Relaxed structures: B3AlP4

The amount of Se in B3AlP4 was varied, by putting it in place of one P atom (next to 4 B) in cells of 32, 16 and 8 atoms. In each cell the atoms and the lattice relaxed.

B3AlP4 (P-4m2), relaxed in PW91 (ABINIT):
{"group": "P-4m2", "cell": {"a": 3.349, "c": 9.835}, "sites": [["Al", "1b", 0.5, 0.5, 0], ["B", "1c", 0.5, 0.5, 0.5], ["B", "2e", 0, 0, 0.2725], ["P", "2g", 0, 0.5, 0.3863], ["P", "2g", 0, 0.5, 0.8395]]}

B3AlP4 (P-4m2), relaxed in rev-vdW-DF2 (CP2K):
{"group": "P-4m2", "cell": {"a": 3.347, "c": 9.817}, "sites": [["Al", "1b", 0.5, 0.5, 0], ["B", "1c", 0.5, 0.5, 0.5], ["B", "2e", 0, 0, 0.2724], ["P", "2g", 0, 0.5, 0.3862], ["P", "2g", 0, 0.5, 0.8401]]}

Se substituting for P (next to 4 B) in B3AlP4 (P-4m2), 6.25% Se, relaxed in PBEsol (GPAW):
32
Lattice="0 6.6893 0 -6.6832 0 0 3.3416 3.3446 9.778" pbc="T T T"
Al -5.012 1.664 0.019
Al -5.012 5.025 0.019
P -5.012 3.345 1.581
P -1.671 3.345 1.554
P -5.012 6.689 1.601
P -1.671 6.689 1.592
B -3.333 3.345 2.656
B -0.009 3.345 2.656
B -3.342 6.689 2.684
B 0 6.689 2.684
P -3.327 1.683 3.767
P -0.014 1.683 3.767
P -3.327 5.006 3.767
P -0.014 5.006 3.767
B -5.012 1.774 4.818
B -5.012 4.915 4.818
B -1.671 1.679 4.891
B -1.671 5.01 4.891
P -1.671 3.345 5.989
P 1.671 3.345 6
P -1.671 6.689 5.985
Se 1.671 6.689 5.983
B -3.334 3.345 7.095
B -0.007 3.345 7.095
B -3.236 6.689 7.192
B -0.106 6.689 7.192
P -3.332 4.999 8.208
P -0.01 4.999 8.208
P -3.332 8.379 8.208
P -0.01 8.379 8.208
Al 1.671 5.005 9.776
Al 1.671 8.373 9.776

Se substituting for P (next to 4 B) in B3AlP4 (P-4m2), 6.25% Se, relaxed in rev-vdW-DF2 (CP2K):
32
Lattice="0 6.7393 0 -6.7411 0 0 3.3706 3.3697 9.8045" pbc="T T T"
Al -5.056 1.674 0.022
Al -5.056 5.065 0.022
P -1.685 3.37 1.54
P -5.056 3.37 1.569
P -5.056 6.739 1.593
P -1.685 6.739 1.579
B -3.36 3.37 2.653
B -0.011 3.37 2.653
B -3.37 6.739 2.685
B -0.001 6.739 2.685
P -3.357 1.698 3.773
P -0.014 1.698 3.773
P -3.357 5.042 3.773
P -0.014 5.042 3.773
B -5.056 1.803 4.821
B -5.056 4.936 4.821
B -1.685 1.692 4.905
B -1.685 5.048 4.905
P -1.685 3.37 6.01
P 1.685 3.37 6.016
P -1.685 6.739 6.009
Se 1.685 6.739 6.006
B -3.364 3.37 7.119
B -0.006 3.37 7.119
B -3.239 6.739 7.228
B -0.132 6.739 7.228
P -3.357 5.037 8.248
P -0.013 5.037 8.248
P -3.357 8.441 8.248
P -0.013 8.441 8.248
Al 1.685 5.044 9.8
Al 1.685 8.434 9.8

Se substituting for P (next to 4 B) in B3AlP4 (P-4m2), 12.5% Se, relaxed in PBEsol (GPAW):
16
Lattice="-3.3621 3.3436 0 -3.3621 -3.3436 0 3.3621 0 9.8216" pbc="T T T"
Al -1.681 -1.647 0.012
Al -1.681 1.647 0.012
P -5.043 0 1.559
P -1.681 0 1.616
B -3.378 0 2.669
B 0.015 0 2.669
P -3.362 -1.672 3.77
P -3.362 1.672 3.77
B -1.681 -1.576 4.835
B -1.681 1.576 4.835
P -1.681 0 6.022
Se 1.681 0 6.01
B -3.228 0 7.225
B -0.134 0 7.225
P 0 -1.672 8.262
P 0 1.672 8.262

Se substituting for P (next to 4 B) in B3AlP4 (P-4m2), 12.5% Se, relaxed in rev-vdW-DF2 (CP2K):
16
Lattice="-3.3923 3.3703 0 -3.3923 -3.3703 0 3.3923 0 9.8578" pbc="T T T"
Al -1.696 -1.656 0.011
Al -1.696 1.656 0.011
P -5.088 0 1.543
P -1.696 0 1.608
B -3.412 0 2.67
B 0.019 0 2.67
P -3.392 -1.685 3.777
P -3.392 1.685 3.777
B -1.696 -1.576 4.843
B -1.696 1.576 4.843
P -1.696 0 6.048
Se 1.696 0 6.034
B -3.233 0 7.273
B -0.159 0 7.273
P 0 -1.685 8.311
P 0 1.685 8.311

Se substituting for P (next to 4 B) in B3AlP4 (P-4m2), 25% Se, relaxed in PBEsol (GPAW):
8
Lattice="3.3834 0 0 0 3.3688 0 0 0 9.9027" pbc="T T T"
Al 1.692 1.684 0.03
P 1.692 0 1.601
B 0 0 2.678
P 0 1.684 3.776
B 1.692 1.684 4.799
Se 1.692 0 6.053
B 0 0 7.364
P 0 1.684 8.357

Se substituting for P (next to 4 B) in B3AlP4 (P-4m2), 25% Se, relaxed in PW91 (ABINIT):
8
Lattice="3.4118 0 0 0 3.3979 0 0 0 9.9723" pbc="T T T"
Al 1.706 1.699 0.032
P 1.706 0 1.598
B 0 0 2.686
P 0 1.699 3.794
B 1.706 1.699 4.819
Se 1.706 0 6.097
B 0 0 7.444
P 0 1.699 8.433

Se substituting for P (next to 4 B) in B3AlP4 (P-4m2), 25% Se, relaxed in rev-vdW-DF2 (CP2K):
8
Lattice="3.4239 0 0 0 3.3886 0 0 0 9.9843" pbc="T T T"
Al 1.712 1.694 0.035
P 1.712 0 1.597
B 0 0 2.682
P 0 1.694 3.79
B 1.712 1.694 4.805
Se 1.712 0 6.11
B 0 0 7.466
P 0 1.694 8.46
